Relaxed structures: Zr5Te4

In Zr5Te4, one Zr atom in 15 (12-fold site) was replaced by Ca or V. All runs used one cell of 27 atoms, in which the atoms and the lattice relaxed.

Zr5Te4 (I4/m), relaxed in HSE03:
{"group": "I4/m", "cell": {"a": 10.816, "c": 3.844}, "sites": [["Te", "8h", 0.0523, 0.72, 0], ["Zr", "2a", 0, 0, 0], ["Zr", "8h", 0.1319, 0.1916, 0.5]]}

Ca substituting for Zr (12-fold site) in Zr5Te4 (I4/m), 1 in 15, relaxed in r2SCAN:
{"group": "I4/m", "cell": {"a": 10.911, "c": 11.724}, "sites": [["Ca", "2a", 0, 0, 0], ["Te", "8h", 0.0549, 0.7225, 0], ["Te", "16i", 0.0525, 0.7201, 0.3349], ["Zr", "4e", 0, 0, 0.3368], ["Zr", "8h", 0.131, 0.1912, 0.5], ["Zr", "16i", 0.1341, 0.1944, 0.174]]}

Ca substituting for Zr (12-fold site) in Zr5Te4 (I4/m), 1 in 15, relaxed in PBEsol:
{"group": "I4/m", "cell": {"a": 10.818, "c": 11.379}, "sites": [["Ca", "2a", 0, 0, 0], ["Te", "8h", 0.0535, 0.7178, 0], ["Te", "16i", 0.0514, 0.718, 0.3339], ["Zr", "4e", 0, 0, 0.3342], ["Zr", "8h", 0.1316, 0.1907, 0.5], ["Zr", "16i", 0.1345, 0.1953, 0.171]]}

Ca substituting for Zr (12-fold site) in Zr5Te4 (I4/m), 1 in 15, relaxed in HSE06:
{"group": "I4/m", "cell": {"a": 10.863, "c": 11.589}, "sites": [["Ca", "2a", 0, 0, 0], ["Te", "8h", 0.0541, 0.7207, 0], ["Te", "16i", 0.052, 0.7202, 0.3346], ["Zr", "4e", 0, 0, 0.3364], ["Zr", "8h", 0.1317, 0.1917, 0.5], ["Zr", "16i", 0.1349, 0.1954, 0.173]]}

Ca substituting for Zr (12-fold site) in Zr5Te4 (I4/m), 1 in 15, relaxed in HSE03:
{"group": "I4/m", "cell": {"a": 10.879, "c": 11.584}, "sites": [["Ca", "2a", 0, 0, 0], ["Te", "8h", 0.0543, 0.7207, 0], ["Te", "16i", 0.0521, 0.7202, 0.3345], ["Zr", "4e", 0, 0, 0.3361], ["Zr", "8h", 0.1315, 0.1916, 0.5], ["Zr", "16i", 0.1346, 0.1954, 0.1728]]}

V substituting for Zr (12-fold site) in Zr5Te4 (I4/m), 1 in 15, relaxed in r2SCAN:
{"group": "I4/m", "cell": {"a": 10.76, "c": 11.697}, "sites": [["Te", "8h", 0.0526, 0.7224, 0], ["Te", "16i", 0.0548, 0.7191, 0.3333], ["V", "2a", 0, 0, 0], ["Zr", "4e", 0, 0, 0.336], ["Zr", "8h", 0.1312, 0.192, 0.5], ["Zr", "16i", 0.1265, 0.1866, 0.1642]]}

V substituting for Zr (12-fold site) in Zr5Te4 (I4/m), 1 in 15, relaxed in PBEsol:
{"group": "I4/m", "cell": {"a": 10.626, "c": 11.462}, "sites": [["Te", "8h", 0.0508, 0.7197, 0], ["Te", "16i", 0.0526, 0.7158, 0.3333], ["V", "2a", 0, 0, 0], ["Zr", "4e", 0, 0, 0.3355], ["Zr", "8h", 0.1326, 0.1918, 0.5], ["Zr", "16i", 0.1285, 0.1869, 0.1647]]}

V substituting for Zr (12-fold site) in Zr5Te4 (I4/m), 1 in 15, relaxed in HSE06:
{"group": "I4/m", "cell": {"a": 10.704, "c": 11.571}, "sites": [["Te", "8h", 0.0516, 0.7206, 0], ["Te", "16i", 0.0535, 0.7188, 0.333], ["V", "2a", 0, 0, 0], ["Zr", "4e", 0, 0, 0.3355], ["Zr", "8h", 0.1328, 0.1926, 0.5], ["Zr", "16i", 0.128, 0.1873, 0.1635]]}

V substituting for Zr (12-fold site) in Zr5Te4 (I4/m), 1 in 15, relaxed in HSE03:
{"group": "I4/m", "cell": {"a": 10.715, "c": 11.582}, "sites": [["Te", "8h", 0.0518, 0.7206, 0], ["Te", "16i", 0.0537, 0.7188, 0.333], ["V", "2a", 0, 0, 0], ["Zr", "4e", 0, 0, 0.3355], ["Zr", "8h", 0.1324, 0.1924, 0.5], ["Zr", "16i", 0.1277, 0.1872, 0.1635]]}
